Relaxed structures: Ni2Al3

Films of Ni2Al3 with (0001) faces were cut to different thicknesses. Each has the bulk's composition, and bare surfaces. The in-plane lattice was held at the bulk's, and all atoms relaxed.

The (0001) surface of Ni2Al3 (P-3m1), 4.9 Å film, relaxed in PBE (Quantum ESPRESSO):
5
Lattice="4.0363 0 0 -2.0181 3.4955 0 0 0 16.4664" pbc="T T F"
Al 2.018 1.165 6.599
Ni 0 2.33 7.436
Al 0 0 8.233
Ni 2.018 1.165 9.031
Al 0 2.33 9.867

The (0001) surface of Ni2Al3 (P-3m1), 19.7 Å film, relaxed in PBE (Quantum ESPRESSO):
20
Lattice="4.0363 0 0 -2.0181 3.4955 0 0 0 31.223" pbc="T T F"
Al 2.018 1.165 6.582
Ni 0 2.33 7.491
Al 0 0 8.19
Ni 2.018 1.165 9.007
Al 0 2.33 9.956
Al 2.018 1.165 11.435
Ni 0 2.33 12.441
Al 0 0 13.167
Ni 2.018 1.165 13.874
Al 0 2.33 14.888
Al 2.018 1.165 16.335
Ni 0 2.33 17.349
Al 0 0 18.056
Ni 2.018 1.165 18.782
Al 0 2.33 19.788
Al 2.018 1.165 21.267
Ni 0 2.33 22.215
Al 0 0 23.033
Ni 2.018 1.165 23.732
Al 0 2.33 24.641
